Trigonal PbGe2Si3C6 from first principles

PbGe2Si3C6 was derived from SnSiC2 (P3m1; itself made from SiC by substitution) by replacing Sn by Ge, then replacing 33.3% of the Ge by Pb in an ordered pattern.

We optimised the atoms and lattice with plane-wave PBEsol in our DFT code, keeping the symmetry. We then ran the hybrid HSE06@PBE (GPAW) on the result. For comparison we relaxed it with the machine-learned potential MACE-MPA-0.

Computing times, on virtual CPUs of a shared Intel Xeon (Granite Rapids) server
Method | k-points | One run
PBEsol (our DFT code) | 5×6×6 | 81 s on 1 CPU
LAK (VASP) | 5×6×6 | not given
HSE06@PBE (GPAW) | 3×3×3 | not given
MACE-MPA-0 | n/a | under 1 s on 1 CPU
One run is the wall time to compute the 12-atom cell from scratch, at fixed geometry with those k-points, plus any analysis of its bands, orbitals and charges, which differs between methods.

The HSE06@PBE k-mesh misses a band edge, which was reached by a step of 0.08 eV along the PBEsol bands. Spin-orbit coupling is left out of the properties listed below, though the crystal holds Pb. The formation energy's elemental references include diamond-cubic C.

data_PbGe2Si3C6
_symmetry_space_group_name_H-M 'P31m'
_symmetry_Int_Tables_number 157
_cell_length_a 5.583
_cell_length_b 5.583
_cell_length_c 5.312
_cell_angle_alpha 90
_cell_angle_beta 90
_cell_angle_gamma 120
loop_
_atom_site_label
_atom_site_fract_x
_atom_site_fract_y
_atom_site_fract_z
C1 0 0 0.0751
C2 0.3333 0.6667 0.1225
C3 0 0.3682 0.6446
Si1 0 0.3412 0.9977
Pb1 0 0 0.4981
Ge1 0.3333 0.6667 0.5024

Property | PBEsol | HSE06@PBE | MACE-MPA-0
Band gap (eV) | 1.66 | 2.64 | n/a
Formation energy (eV/atom) | 0.311 | n/a | 0.318
Volume per atom (Å³) | 11.95 | n/a | 12.58
Mean static permittivity | 12.3 | n/a | n/a
Bulk modulus (GPa) | 186 | n/a | 171

In PBEsol the gap is indirect; the valence edge is mainly C p.

At 0 K, PBEsol finds no imaginary vibration at the zone centre. In PBEsol it is unstable against its elements.